Triclinic Ag2Hg2P2Se7S from first principles

This crystal was modelled from AgHgPS4 (Pc) by replacing 87.5% of the S by Se in an ordered pattern.

How was it computed?
The geometry is from r2SCAN (our DFT code, 500 eV cutoff). Single-point runs followed with the hybrid HSE06 (VASP). Values from PBEsol (our DFT code) follow a separate relaxation.

Computing times, on virtual CPUs of a shared AMD EPYC server
Method | k-points | One run
r2SCAN (our DFT code) | 5×4×3 | 1.7 min on 2 CPUs
PBEsol (our DFT code) | 5×4×3 | 2 min on 1 CPU
r2SCAN+SOC (our DFT code) | 5×4×3 | 3.8 min on 6 CPUs
rMS-RPBEl (VASP) | 5×4×3 | not given
HSE06 (VASP) | 3×2×2 | not given
One run is the wall time to compute the 14-atom cell from scratch, at fixed geometry with those k-points, plus any analysis of its bands, orbitals and charges, which differs between methods.

Spin-orbit coupling is left out of the properties listed below, though the crystal holds Hg. The formation energy's elemental references include orthorhombic P and the S8 molecule.

Where are the atoms?
Triclinic, P1 (No. 1), with a = 6.542 Å, b = 6.744 Å, c = 7.978 Å, α = 89.9°, β = 89.3°, γ = 90.0°
P (0.007, 0.183, 0.503), (0.500, 0.820, 0.005)
Se (0.166, 0.307, 0.724), (0.659, 0.692, 0.223), (0.600, 0.134, 0.972), (0.099, 0.867, 0.468), (0.095, 0.358, 0.277), (0.598, 0.644, 0.780), (0.671, 0.218, 0.548)
S (0.188, 0.791, 0.032)
Ag (0.005, 0.130, 0.003), (0.503, 0.860, 0.502)
Hg (0.503, 0.315, 0.257), (0.006, 0.682, 0.756)

What does the calculation predict?
Property | r2SCAN | HSE06 | PBEsol
Band gap (eV) | 1.28 | 1.85 | 0.83
Formation energy (eV/atom) | −0.203 | n/a | −0.141
Volume per atom (Å³) | 25.14 | n/a | 23.75
Mean static permittivity | 14.1 | n/a | n/a
Bulk modulus (GPa) | n/a | n/a | 35
Harmonic-mean electron mass (m_e) | 0.185 | n/a | 0.123

In r2SCAN the gap is indirect; the valence edge is mainly Se p.

What is known of its stability?
At 0 K, r2SCAN finds no imaginary vibration at the zone centre.